Crystal record: Pd9Sn2Pb (P-3m1)

Pd9Sn2Pb was built from Pd3Sn (Pm-3m) by replacing 33.3% of the Sn by Pb in an ordered pattern.

We optimised the atoms and lattice with plane-wave r2SCAN in VASP, keeping the symmetry. We then ran the hybrid HSE06 (VASP) on the result. For comparison we relaxed it with PBEsol (Quantum ESPRESSO) and the machine-learned potential MACE-MPA-0.

Computing times, on virtual CPUs of a shared Intel Xeon server
Method | k-points | One run
r2SCAN (VASP) | 6×6×5 | not given
r2SCAN (GPAW) | 6×6×5 | 19 min on 8 CPUs
PBEsol (Quantum ESPRESSO) | 6×6×5 | not given
SCAN (VASP) | 6×6×5 | not given
SCAN+rVV10 (VASP) | 6×6×5 | not given
HSE06 (VASP) | 6×6×6 | not given
MACE-MPA-0 | n/a | under 1 s on 1 CPU
One run is the wall time to compute the 12-atom cell from scratch, at fixed geometry with those k-points, plus any analysis of its bands, orbitals and charges, which differs between methods. HSE06 (VASP) takes its exact exchange from every second k-point along each axis.

HSE06 tends to make a metal's bands too wide and its moments too large, so a GGA is often nearer to measurement. The density of states is a broadened average over interpolated bands, and can be 20% or more from the value at the Fermi level itself.

The crystal is trigonal (P-3m1). Its primitive cell in extended XYZ format, in Å:
12
Lattice="4.0316 0 4.0316 0 4.0316 4.0316 -4.0307 -4.0307 4.0307" pbc="T T T"
Pd 0 2.016 2.016
Pd -0.002 1.993 6.07
Pd 0.003 -1.992 6.024
Pd 2.016 0 2.016
Pd 1.993 -0.002 6.07
Pd -1.992 0.003 6.024
Pd -1.992 -1.992 4.028
Pd 2.016 2.016 4.032
Pd 1.993 1.993 8.066
Pb 0 0 0
Sn 0.011 0.011 4.021
Sn -0.01 -0.01 8.073

Property | Method and value
Formation energy (eV/atom) | r2SCAN gives −0.436, PBEsol gives −0.465, MACE-MPA-0 gives −0.440
Volume per atom (Å³) | r2SCAN gives 16.38, PBEsol gives 15.96, MACE-MPA-0 gives 16.97
Bulk modulus (GPa) | MACE-MPA-0 gives 145
Density of states within 0.4 eV of E_F (states/eV per atom) | r2SCAN gives 0.46, HSE06 gives 0.22, PBEsol gives 0.46

It has no band gap in r2SCAN, and the states at the Fermi level are mainly Pd d. It has none in HSE06 either.

At 0 K, MACE-MPA-0 finds no imaginary vibration in a supercell of 48 atoms.